Relaxed structures: V2Ir3Pt3

In V2Ir3Pt3, one V atom in 6 (site 2 of 2) was replaced by Fe or Mo. All runs used one cell of 24 atoms, in which the atoms and the lattice relaxed.

Fe substituting for V (site 2 of 2) in V2Ir3Pt3 (P-6m2), 1 in 6, spin-polarized, relaxed in r2SCAN (VASP):
{"group": "R32", "cell": {"a": 9.489, "c": 13.157}, "sites": [["Fe", "3b", 0, 0, 0.5], ["Ir", "9d", 0, 0.8347, 0], ["Ir", "18f", 0.0002, 0.8342, 0.6685], ["Pt", "9e", 0, 0.5001, 0.5], ["Pt", "18f", 0.0005, 0.4991, 0.8332], ["V", "6c", 0, 0, 0.1684], ["V", "9d", 0, 0.3333, 0]]}

Fe substituting for V (site 2 of 2) in V2Ir3Pt3 (P-6m2), 1 in 6, spin-polarized, relaxed in PBEsol (VASP):
{"group": "R32", "cell": {"a": 9.429, "c": 13.061}, "sites": [["Fe", "3b", 0, 0, 0.5], ["Ir", "9d", 0, 0.8347, 0], ["Ir", "18f", 0.0001, 0.8349, 0.6684], ["Pt", "9e", 0, 0.4999, 0.5], ["Pt", "18f", 0.0001, 0.499, 0.8333], ["V", "6c", 0, 0, 0.1679], ["V", "9d", 0, 0.3334, 0]]}

Mo substituting for V (site 2 of 2) in V2Ir3Pt3 (P-6m2), 1 in 6, relaxed in r2SCAN (VASP):
{"group": "R32", "cell": {"a": 9.526, "c": 13.134}, "sites": [["Ir", "9d", 0, 0.8353, 0], ["Ir", "18f", 0.0004, 0.8348, 0.6672], ["Mo", "3b", 0, 0, 0.5], ["Pt", "9e", 0, 0.4987, 0.5], ["Pt", "18f", 0.0013, 0.5001, 0.8333], ["V", "6c", 0, 0, 0.1656], ["V", "9d", 0, 0.333, 0]]}

Mo substituting for V (site 2 of 2) in V2Ir3Pt3 (P-6m2), 1 in 6, relaxed in PBEsol (VASP):
{"group": "R32", "cell": {"a": 9.471, "c": 13.061}, "sites": [["Ir", "9d", 0, 0.8353, 0], ["Ir", "18f", 0.0004, 0.8347, 0.6673], ["Mo", "3b", 0, 0, 0.5], ["Pt", "9e", 0, 0.4989, 0.5], ["Pt", "18f", 0.0013, 0.5, 0.8333], ["V", "6c", 0, 0, 0.1657], ["V", "9d", 0, 0.333, 0]]}
